Computed properties of NiMo8 (I4/mmm)

This crystal was built from TiMo8 (I4/mmm) by replacing Ti by Ni.

The geometry is from r2SCAN (500 eV cutoff) under symmetry constraints. Values from the hybrid HSE06, PBEsol and the machine-learned potential PET-OMat-S follow a separate relaxation.

Computing times, on virtual CPUs of a shared AMD EPYC server
Method | k-points | One run
r2SCAN | 10×10×10 | 1.8 min on 1 CPU
PBEsol | 10×10×10 | 62 s on 1 CPU
r2SCAN (second run) | 10×10×10 | 49 s on 1 CPU
HSE06 | 10×10×10 | 47 s on 16 CPUs
PET-OMat-S | n/a | under 1 s on 1 CPU
One run is the wall time to compute the 9-atom cell from scratch, at fixed geometry with those k-points, plus any analysis of its bands, orbitals and charges, which differs between methods.

The properties listed below are for a state with no moment on Ni. HSE06 tends to make a metal's bands too wide and its moments too large, so a GGA is often nearer to measurement. The density of states is a broadened average over interpolated bands, and can be 20% or more from the value at the Fermi level itself.

The crystal is tetragonal (I4/mmm). Its primitive cell in POSCAR format:
NiMo8
1.0
0 0 -3.1612
4.6457 -4.6457 -1.5806
-4.6457 -4.6457 1.5806
Ni Mo
1 8
Direct
0 0 0
0.6648 0 0.3295
0.3352 0 0.6705
0.3352 0.3295 0
0.6648 0.6705 0
0.6713 0.3287 0.6713
0.3287 0.6713 0.3287
0 0.6713 0.6713
0 0.3287 0.3287

Property | r2SCAN | HSE06 | PBEsol | PET-OMat-S
Formation energy (eV/atom) | 0.123 | 0.158 | 0.106 | 0.097
Volume per atom (Å³) | 15.16 | 14.95 | 14.87 | 15.31
Bulk modulus (GPa) | 260 | n/a | 267 | 233
Density of states at E_F (states/eV per atom) | 0.97 | 0.59 | 1.09 | n/a
Shear modulus (GPa) | 86 | n/a | 87 | 62
Debye temperature from elasticity (K) | 396 | n/a | 397 | 338
Highest phonon at Γ (cm⁻¹) | n/a | n/a | 246 | 239

It has no band gap in r2SCAN, and the states at the Fermi level are mainly Mo d. It has none in HSE06 either.

At 0 K, PBEsol finds no imaginary vibration at the zone centre. In r2SCAN it is unstable against its elements.